Li3Os3PdO8 (R-3m)

Li3Os3PdO8 was derived from Li3Fe3NiO8 (R-3m) by replacing Ni by Pd, then replacing Fe by Os.

We optimised the atoms and lattice with plane-wave r2SCAN in VASP, keeping the symmetry. For comparison we relaxed it with PBEsol (Quantum ESPRESSO) and the machine-learned potential PET-OMat-S.

Computing times, on virtual CPUs of a shared Intel Xeon server
Method | k-points | One run
r2SCAN (VASP) | 6×6×6 | not given
PBEsol (Quantum ESPRESSO) | 6×6×6 | 2.9 min on 8 CPUs
SCAN (VASP) | 6×6×6 | not given
PET-OMat-S | n/a | under 1 s on 1 CPU
One run is the wall time to compute the 15-atom cell from scratch, at fixed geometry with those k-points, plus any analysis of its bands, orbitals and charges, which differs between methods.

A machine-learned potential finds that this structure, once disturbed, distorts and gains at least 141 meV per atom. r2SCAN tends to overstate a metal's moments. r2SCAN often misses the gap of magnetic compounds like this one. The density of states is a broadened average over interpolated bands, and can be 20% or more from the value at the Fermi level itself. Bulk Li3Os3PdO8 was computed with parallel spins. At its relaxed geometry under PBEsol, one antiparallel start ends about 80 meV per magnetic atom higher, and no other order was tried. That test may not hold for r2SCAN, which finds much larger moments.

Formation energy (eV/atom): r2SCAN gives −1.042, PBEsol gives −0.920
Spin moment per atom (μB): r2SCAN gives 0.20, PBEsol gives 0.21
Volume per atom (Å³): r2SCAN gives 10.32, PBEsol gives 10.21, PET-OMat-S gives 10.60
Density of states within 0.4 eV of E_F (states/eV per atom): r2SCAN gives 0.33, PBEsol gives 0.53

It has no band gap in r2SCAN, and the states at the Fermi level are mainly Os d and O p.

At 0 K, PET-OMat-S finds it unstable against strain.

data_Li3Os3PdO8
_symmetry_space_group_name_H-M 'R-3m'
_symmetry_Int_Tables_number 166
_cell_length_a 6.091
_cell_length_b 6.091
_cell_length_c 14.458
_cell_angle_alpha 90
_cell_angle_beta 90
_cell_angle_gamma 120
loop_
_atom_site_label
_atom_site_fract_x
_atom_site_fract_y
_atom_site_fract_z
Li1 0 0.5 0.5
O1 0 0 0.2517
O2 0.1688 0.3375 0.0763
Os1 0 0.5 0
Pd1 0 0 0